V7Ru (I4/mmm)

V7Ru was built from V7Co (I4/mmm) by replacing Co by Cu, then replacing Cu by Ru.

Method
The geometry is from r2SCAN (our DFT code, 500 eV cutoff) under symmetry constraints. Values from the hybrid HSE06 (our DFT code), PBEsol (our DFT code) and the machine-learned potential MACE-MPA-0 follow a separate relaxation.

Computing times, on virtual CPUs of a shared AMD EPYC server
Method | k-points | One run
r2SCAN (our DFT code) | 9×9×9 | 48 s on 1 CPU
PBEsol (our DFT code) | 9×9×9 | 34 s on 1 CPU
MVS (VASP) | 9×9×9 | not given
r2SCAN+rVV10 (our DFT code) | 9×9×9 | 32 s on 1 CPU
HSE06 (our DFT code) | 7×7×7 | 34 s on 6 CPUs
MACE-MPA-0 | n/a | under 1 s on 1 CPU
One run is the wall time to compute the 8-atom cell from scratch, at fixed geometry with those k-points, plus any analysis of its bands, orbitals and charges, which differs between methods.

HSE06 tends to make a metal's bands too wide and its moments too large, so a GGA is often nearer to measurement. The density of states is a broadened average over interpolated bands, and can be 20% or more from the value at the Fermi level itself.

Properties
Formation energy (eV/atom): r2SCAN gives −0.200, HSE06 gives −0.243, PBEsol gives −0.180, MACE-MPA-0 gives −0.176
Volume per atom (Å³): r2SCAN gives 13.16, HSE06 gives 12.93, PBEsol gives 12.88, MACE-MPA-0 gives 13.46
Bulk modulus (GPa): PBEsol gives 220, MACE-MPA-0 gives 215
Density of states at E_F (states/eV per atom): r2SCAN gives 1.08, HSE06 gives 0.80, PBEsol gives 1.08
Shear modulus (GPa): PBEsol gives 61, MACE-MPA-0 gives 67
Debye temperature from elasticity (K): PBEsol gives 412, MACE-MPA-0 gives 433
Highest phonon at Γ (cm⁻¹): PBEsol gives 307, MACE-MPA-0 gives 279

It has no band gap in r2SCAN, and the states at the Fermi level are mainly V d. It has none in HSE06 either.

Stability
At 0 K, PBEsol finds no imaginary vibration at the zone centre.

Structure
{"space_group": "I4/mmm (No. 139)", "abc_angstrom": [4.211, 4.211, 11.878], "angles": [90, 90, 90], "sites": [["V", "2a", 0, 0, 0], ["V", "4e", 0, 0, 0.2449], ["V", "8g", 0, 0.5, 0.1249], ["Ru", "2b", 0, 0, 0.5]]}